Orthorhombic TiTaWAl from first principles

This crystal was built from TiTaRuAl (Pmmm; itself made from TiRu by substitution) by replacing Ru by W.

Our DFT code relaxed the cell in r2SCAN, with our DFT code's soft PAW datasets, plane waves to 500 eV, Gaussian smearing of 0.1 eV. A copy was also relaxed with the hybrid HSE06 (our DFT code).

Computing times, on virtual CPUs of a shared Intel Xeon server
Method | k-points | One run
r2SCAN (our DFT code) | 9×10×12 | 84 s on 1 CPU
r2SCAN (VASP) | 9×10×12 | not given
r2SCAN+SOC (our DFT code) | 9×10×12 | 2.9 min on 1 CPU
rMS-RPBEl (VASP) | 9×10×12 | not given
HSE06 (our DFT code) | 7×8×10 | 46 s on 4 CPUs
HISS (our DFT code) | 7×8×10 | 39 s on 4 CPUs
One run is the wall time to compute the 4-atom cell from scratch, at fixed geometry with those k-points, plus any analysis of its bands, orbitals and charges, which differs between methods.

A machine-learned potential finds that this structure, once disturbed, distorts and gains at least 10 meV per atom. The plasma energy is the unscreened one, from the bands' slopes on the Fermi surface, which was sampled on a fine grid of its own, and not on the k-mesh. It is not the plasmon's energy, which is shifted by transitions between bands. Among metals that have been measured, Drude fits to optical data mostly come within 10% of such values for simple and noble metals. They are up to about 40% lower for transition metals and their compounds, and lower still for strongly correlated ones. The mean over directions is a root mean square. Spin-orbit coupling can matter with Ta and W: in tests on metals with 5d elements, it lowered the plasma energy by 5% typically and 17% at most. The product ρλ of resistivity and mean free path follows from the Fermi surface alone, which was sampled on a fine grid of its own, and not on the k-mesh. It assumes one mean free path λ for all electrons, and gives neither ρ nor λ by itself. The smaller it is, the less resistivity a thin film's or wire's surfaces add. As a guide to real films it is rough: among metals that have been measured, fits to resistivity against thickness match it for some, and are larger for most, at times tenfold. The mean over directions is a harmonic one. Spin-orbit coupling can matter with Ta and W: in tests on W and Pt, it raised ρλ by 10 to 25%. HSE06 tends to make a metal's bands too wide and its moments too large, so a GGA is often nearer to measurement.

Formation energy (eV/atom): r2SCAN gives −0.145, HSE06 gives −0.133
Volume per atom (Å³): r2SCAN gives 16.29, HSE06 gives 16.25
Drude plasma energy (mean over directions), in eV: r2SCAN gives 4.19
Resistivity times mean free path, ρλ (mean over directions), in 10⁻¹⁶ Ω m²: r2SCAN gives 10.9

It has no band gap in r2SCAN, and the states at the Fermi level are mainly Ti d and W d. It has none in HSE06 or HISS either.

At 0 K, PBEsol in our DFT code finds no imaginary vibration at the zone centre.

Orthorhombic, Pmmm (No. 47), with a = 3.491 Å, b = 4.246 Å, c = 4.396 Å
Al 1g (0, 1/2, 1/2)
Ti 1d (1/2, 0, 1/2)
W 1f (1/2, 1/2, 0)
Ta 1a (0, 0, 0)